Computed properties of Pb3Zn2S5 (R3m)

The starting structure is that of PbS (R3m), with 2/5 of the Pb replaced by Zn in one ordered arrangement.

The geometry is from r2SCAN+rVV10 (VASP, 450 eV cutoff) under symmetry constraints. Single-point runs followed with the hybrid HSE06 (VASP). Values from rev-vdW-DF2 (VASP) follow a separate relaxation.

Computing times, on virtual CPUs of a shared AMD EPYC server
Method | k-points | One run
r2SCAN+rVV10 (VASP) | 7×7×7 | 4.7 min on 16 CPUs
rev-vdW-DF2 (VASP) | 7×7×7 | 3 min on 8 CPUs
TM (VASP) | 7×7×7 | 4.3 min on 8 CPUs
HSE06 (VASP) | 4×4×4 | 15 min on 16 CPUs
One run is the wall time to compute the 10-atom cell from scratch, at fixed geometry with those k-points, plus any analysis of its bands, orbitals and charges, which differs between methods.

Spin-orbit coupling is left out of the properties listed below, though the crystal holds Pb. The formation energy's elemental references include the S8 molecule.

The crystal is trigonal (R3m). Its primitive cell in POSCAR format:
Pb3Zn2S5
1.0
3.4102 -1.9868 0.462
3.4102 1.9868 0.462
-0.0984 0 17.8169
S Zn Pb
5 2 3
Direct
0.311 0.311 0.8692
0.7021 0.7021 0.6959
0.4398 0.4398 0.483
0.1802 0.1802 0.2618
0.5713 0.5713 0.0886
0.6583 0.6583 0.8274
0.5274 0.5274 0.22
0.9329 0.9329 0.0035
0.0638 0.0638 0.6109
0.8023 0.8023 0.3953

Zn has 4 S at 2.32 to 2.41 Å; Pb has 6 S at 2.74 to 3.30 Å.

Band gap (eV): r2SCAN+rVV10 gives 1.20, HSE06 gives 1.52, rev-vdW-DF2 gives 1.02
Formation energy (eV/atom): r2SCAN+rVV10 gives −0.746, rev-vdW-DF2 gives −0.668
Volume per atom (Å³): r2SCAN+rVV10 gives 24.16, rev-vdW-DF2 gives 24.50
Harmonic-mean electron mass (m_e): r2SCAN+rVV10 gives 0.445
Harmonic-mean hole mass (m_e): r2SCAN+rVV10 gives 0.71

In r2SCAN+rVV10 the valence edge is mainly S p. LMBJ in the program VASP has no result, as it failed a test of convergence.